Computed properties of NbCrAlC (P-6m2)

The starting structure is that of Nb2AlC (P6_3/mmc), with half of the Nb replaced by Cr in one ordered arrangement.

Method
Quantum ESPRESSO relaxed the cell in PBEsol, with GBRV 1.5 ultrasoft PBEsol pseudopotentials, cutoffs of 40 Ry for the orbitals and 320 Ry for the density, and Gaussian smearing of 0.1 eV. That geometry also served for r2SCAN (VASP). A copy was also relaxed with the machine-learned potential PET-OMat-S.

Computing times, on virtual CPUs of a shared Intel Xeon server
Method | k-points | One run
PBEsol (Quantum ESPRESSO) | 14×14×3 | 2.3 min on 4 CPUs
r2SCAN (VASP) | 14×14×3 | not given
PET-OMat-S | n/a | under 1 s on 1 CPU
One run is the wall time to compute the 8-atom cell from scratch, at fixed geometry with those k-points, plus any analysis of its bands, orbitals and charges, which differs between methods.

The properties listed below are for a state with no moment on Cr. The formation energy's elemental references include diamond-cubic C. The density of states is a broadened average over interpolated bands, and can be 20% or more from the value at the Fermi level itself.

Structure
data_NbCrAlC
_symmetry_space_group_name_H-M 'P-6m2'
_symmetry_Int_Tables_number 187
_cell_length_a 2.976
_cell_length_b 2.976
_cell_length_c 13.172
_cell_angle_alpha 90
_cell_angle_beta 90
_cell_angle_gamma 120
loop_
_atom_site_label
_atom_site_fract_x
_atom_site_fract_y
_atom_site_fract_z
C1 0 0 0.2277
Al1 0.3333 0.6667 0.5
Al2 0.6667 0.3333 0
Cr1 0.3333 0.6667 0.156
Nb1 0.6667 0.3333 0.3275

Stability
At 0 K, PET-OMat-S finds no imaginary vibration in a supercell of 32 atoms.

Properties
Method | Formation energy (eV/atom) | Volume per atom (Å³) | Bulk modulus (GPa) | Density of states at E_F (states/eV per atom)
PBEsol | −0.351 | 12.63 | n/a | 0.65
PET-OMat-S | −0.311 | 13.13 | 155 | n/a
r2SCAN | n/a | n/a | n/a | 0.59

It has no band gap in PBEsol, and the states at the Fermi level are mainly Cr d.